Co2MnFe3O8 (R-3m)

The starting structure is that of Zn2CrFe3O8 (R-3m), with Zn replaced by Co, and Cr replaced by Mn.

VASP relaxed the atoms and the lattice in PBE+U, with PBE PAW potentials (O, Mn_pv, Fe_pv, Co), a 520 eV cutoff, Gaussian smearing of 0.05 eV, U = 3.9 eV on Mn d, U = 5.3 eV on Fe d, U = 3.32 eV on Co d and 5×5×5 k-points along the computed cell's own vectors. r2SCAN was run once at that geometry, with no U, from the same starting spins. The spins are collinear and spin–orbit coupling is left out, so no moment has an orbital part. An atom's moment is the part within a sphere round it, so the atoms' moments needn't add up to the cell's. In a test, such moments on V to Ni lay typically 0.2 to 0.4 μB from measured ordered moments. In a test, a search of spin orders like the one below ended with antiparallel spins for three in four known antiferromagnets, and with parallel ones for seven in eight ferromagnets.

Computing times, on virtual CPUs of a shared Intel Xeon server
Method | k-points | Work | Runs | Total CPU time
PBE+U (VASP) | 5×5×5 | 1 cell of 14 atoms, relaxed | 16 | 3.2 h
r2SCAN (VASP) | 5×5×5 | 1 cell of 14 atoms, fixed geometry | 1 | 16 min
A total includes any relaxation, mostly from another method's geometry, and further runs for band edges, spin states, other properties or references, whose cells and meshes can differ.

A machine-learned potential finds that the relaxed structure, once disturbed, distorts and gains about 8 meV per atom or more. In a metal, r2SCAN tends to overstate moments. The PBE+U formation energy is against the pure elements, each relaxed by the same method but with no U on Mn, Fe or Co. It includes the fitted corrections of Wang et al. (2021) that the Materials Project uses: −0.687 eV for each O, −1.668 eV for each Mn, −2.256 eV for each Fe and −1.638 eV for each Co. In a test on known compounds, such values lay typically 0.05 eV per atom from measured enthalpies, and over 0.18 in one case of ten. It doesn't show whether the crystal is stable against other compounds.

The crystal is trigonal (R-3m). Its 14-atom cell in fractional coordinates:
a, b, c = 6.036, 6.036, 6.036 Å; α, β, γ = 59.79°, 59.79°, 59.79°
O 0.7592 0.7592 0.7592
O 0.2212 0.7575 0.7575
O 0.7575 0.2212 0.7575
O 0.7575 0.7575 0.2212
O 0.2408 0.2408 0.2408
O 0.7788 0.2425 0.2425
O 0.2425 0.7788 0.2425
O 0.2425 0.2425 0.7788
Mn 0 0 0
Fe 0.5 0 0
Fe 0 0.5 0
Fe 0 0 0.5
Co 0.3756 0.3756 0.3756
Co 0.6244 0.6244 0.6244

Spin moments in μB, in the same order of atoms:
PBE+U: 0.22 0.09 0.09 0.09 0.22 0.09 0.09 0.09 4.09 4.28 4.28 4.28 −2.62 −2.62
r2SCAN: 0.26 0.13 0.13 0.13 0.26 0.13 0.13 0.13 3.86 4.08 4.08 4.08 −2.54 −2.54

Property | Method and value
Net spin moment of the 14-atom cell | PBE+U gives 13.00 μB, r2SCAN gives 12.69 μB
Formation energy | PBE+U gives −1.662 eV/atom
Volume | PBE+U gives 11.05 Å³ per atom

In PBE+U the state given has antiparallel spins that don't cancel, and no gap or one of under 0.1 eV. Its spins started with sizes of 5 μB on Mn, 5 μB on Fe and 0.6 μB on Co. The crystal was first relaxed from a start with parallel spins, and two other patterns of signs were then tried at that geometry. The lower lay 88 meV per atom of Co, Fe or Mn below the first state, so it was relaxed in its turn and is the one given. The first had parallel spins, with a net moment of 25.00 μB for this cell. An order that wasn't tried may lie lower. The relaxation kept the symmetry of the atoms and their starting spins. Any distortions of under 0.02 Å were then averaged out.